Relaxed structures: Ag2ZnSiS4

Films of Ag2ZnSiS4 were cut with (010) or (110) faces. Each has the bulk's composition, and bare surfaces. Indices refer to the conventional cell of the ordered crystal (Pmn21). The in-plane lattice was held at the bulk's, and all atoms relaxed.

The (010) surface of Ag2ZnSiS4 (Pmn21), 13.8 Å film, relaxed in HSE06:
32
Lattice="6.4641 0 0 0 7.3838 0 0 0 24.4598" pbc="T T F"
S 0.644 1.739 6.316
S 0.644 5.645 6.316
Ag 3.011 1.879 6.821
Ag 3.011 5.505 6.821
Si 0.162 0 7.474
S 4.486 0 7.643
Zn 0.242 3.692 7.618
S 4.313 3.692 7.975
S 1.043 0 9.42
Zn 3.408 0 9.713
S 1.261 3.692 9.736
Si 3.384 3.692 9.889
Ag 0.052 1.783 10.997
S 3.983 1.943 10.982
S 3.983 5.441 10.982
Ag 0.052 5.601 10.997
S 0.751 1.749 13.478
Ag 3.284 1.909 13.463
Ag 3.284 5.474 13.463
S 0.751 5.635 13.478
Si 0.152 0 14.571
S 4.494 0 14.724
Zn 0.176 3.692 14.747
S 4.275 3.692 15.039
S 1.081 0 16.485
Zn 3.474 0 16.842
S 1.254 3.692 16.817
Si 3.394 3.692 16.986
Ag 6.243 1.813 17.638
Ag 6.243 5.571 17.638
S 3.876 1.953 18.144
S 3.876 5.431 18.144

The (010) surface of Ag2ZnSiS4 (Pmn21), 13.8 Å film, relaxed in PBEsol:
32
Lattice="6.3943 0 0 0 7.293 0 0 0 24.4598" pbc="T T F"
S 0.653 1.733 6.387
S 0.653 5.56 6.387
Ag 2.936 1.911 7.033
Ag 2.936 5.382 7.033
Si 0.158 0 7.562
S 4.399 0 7.692
Zn 0.298 3.647 7.699
S 4.318 3.647 8.061
S 1.036 0 9.518
Zn 3.377 0 9.762
S 1.222 3.647 9.827
Si 3.357 3.647 9.968
Ag 0.027 1.748 10.999
Ag 0.027 5.545 10.999
S 3.959 1.888 11.057
S 3.959 5.405 11.057
S 0.762 1.758 13.403
S 0.762 5.535 13.403
Ag 3.224 1.898 13.461
Ag 3.224 5.395 13.461
Si 0.16 0 14.492
S 4.419 0 14.633
Zn 0.18 3.647 14.698
S 4.233 3.647 14.942
S 1.121 0 16.399
Zn 3.495 0 16.76
S 1.202 3.647 16.768
Si 3.355 3.647 16.898
Ag 6.133 1.736 17.427
Ag 6.133 5.557 17.427
S 3.851 1.913 18.073
S 3.851 5.38 18.073

The (010) surface of Ag2ZnSiS4 (Pmn21), 13.8 Å film, relaxed in r2SCAN:
32
Lattice="6.4436 0 0 0 7.3208 0 0 0 24.4598" pbc="T T F"
S 0.636 1.738 6.303
S 0.636 5.583 6.303
Ag 2.973 1.912 6.884
Ag 2.973 5.408 6.884
Si 0.153 0 7.468
S 4.457 0 7.648
Zn 0.276 3.66 7.627
S 4.343 3.66 8.019
S 1.057 0 9.408
Zn 3.407 0 9.716
S 1.256 3.66 9.747
Si 3.379 3.66 9.917
Ag 0.044 1.736 10.987
S 3.97 1.907 11.012
S 3.97 5.413 11.012
Ag 0.044 5.585 10.987
S 0.748 1.753 13.448
S 0.748 5.568 13.448
Ag 3.266 1.925 13.473
Ag 3.266 5.396 13.473
Si 0.158 0 14.543
S 4.478 0 14.713
Zn 0.185 3.66 14.743
S 4.279 3.66 15.052
S 1.122 0 16.441
Zn 3.497 0 16.833
S 1.235 3.66 16.811
Si 3.375 3.66 16.992
Ag 6.195 1.748 17.576
Ag 6.195 5.573 17.576
S 3.858 1.923 18.157
S 3.858 5.398 18.157

The (110) surface of Ag2ZnSiS4 (Pmn21), 10.0 Å film, relaxed in HSE06:
32
Lattice="10.2232 0 0 0 6.4641 0 0 0 21.9356" pbc="T T F"
S 9.518 4.276 6.438
S 6.842 0.683 6.855
Ag 7.431 3.063 7.028
Zn 9.011 6.419 7.085
S 2.549 3.93 7.467
S 0.577 1.254 7.654
Si 0.583 3.417 7.918
Ag 2.613 6.307 8.03
Si 6.403 0.146 8.877
S 6.405 4.474 8.905
S 4.449 0.837 9.395
Ag 4.061 3.392 9.365
S 10.177 3.954 9.929
Ag 0.1 0.056 9.988
S 7.866 1.007 10.168
Zn 7.893 3.393 10.333
Zn 3.912 0.161 11.603
S 3.938 4.239 11.768
Ag 1.481 3.288 11.948
S 1.627 0.722 12.007
S 7.355 4.069 12.54
Ag 7.744 0.16 12.571
S 5.399 1.242 13.031
Si 5.402 3.378 13.058
Ag 9.192 3.075 13.905
Si 0.998 0.185 14.017
S 1.005 4.486 14.282
S 9.256 0.698 14.468
Zn 2.793 3.187 14.85
Ag 4.374 6.295 14.908
S 4.963 3.915 15.081
S 2.287 1.044 15.497

The (110) surface of Ag2ZnSiS4 (Pmn21), 10.0 Å film, relaxed in PBEsol:
32
Lattice="10.044 0 0 0 6.3943 0 0 0 21.9356" pbc="T T F"
S 9.386 4.235 6.501
S 6.767 0.704 6.895
Ag 7.405 3.003 7.189
Zn 8.897 6.337 7.226
S 2.605 3.885 7.487
S 0.673 1.215 7.665
Si 0.638 3.377 7.982
Ag 2.584 6.165 8.232
Si 6.315 0.161 8.916
S 6.292 4.412 8.928
S 4.367 0.89 9.445
Ag 4.01 3.384 9.418
Ag 0.101 0.028 9.899
S 0.019 3.923 10.009
S 7.805 1.015 10.203
Zn 7.794 3.371 10.332
Zn 3.804 0.174 11.604
S 3.793 4.213 11.732
S 1.535 0.726 11.927
Ag 1.453 3.225 12.036
Ag 7.588 0.187 12.518
S 7.23 4.087 12.491
S 5.306 1.214 13.007
Si 5.283 3.358 13.02
Ag 9.014 2.968 13.704
Si 0.916 0.18 13.953
S 0.881 4.412 14.271
S 8.993 0.687 14.448
Zn 2.701 3.14 14.71
Ag 4.192 6.2 14.747
S 4.83 3.901 15.041
S 2.211 1.038 15.434

The (110) surface of Ag2ZnSiS4 (Pmn21), 10.0 Å film, relaxed in r2SCAN:
32
Lattice="10.16 0 0 0 6.4436 0 0 0 21.9356" pbc="T T F"
S 9.418 4.27 6.461
S 6.764 0.672 6.849
Ag 7.368 3.03 7.1
Zn 8.925 6.4 7.122
S 2.534 3.911 7.458
S 0.57 1.236 7.621
Si 0.566 3.396 7.917
Ag 2.557 6.246 8.17
Si 6.335 0.147 8.879
S 6.319 4.456 8.931
S 4.399 0.874 9.427
Ag 3.936 3.43 9.431
S 10.115 3.93 9.943
Ag 0.11 0.044 9.968
S 7.832 1.025 10.133
Zn 7.838 3.395 10.32
Zn 3.894 0.174 11.616
S 3.9 4.247 11.803
S 1.617 0.708 11.993
Ag 1.462 3.266 11.967
Ag 7.795 0.208 12.505
S 7.333 4.096 12.509
S 5.413 1.234 13.005
Si 5.397 3.369 13.057
Ag 9.174 3.024 13.766
Si 1.005 0.174 14.019
S 1.001 4.457 14.314
S 9.198 0.689 14.478
Zn 2.806 3.178 14.814
Ag 4.363 6.251 14.836
S 4.967 3.894 15.086
S 2.313 1.048 15.475
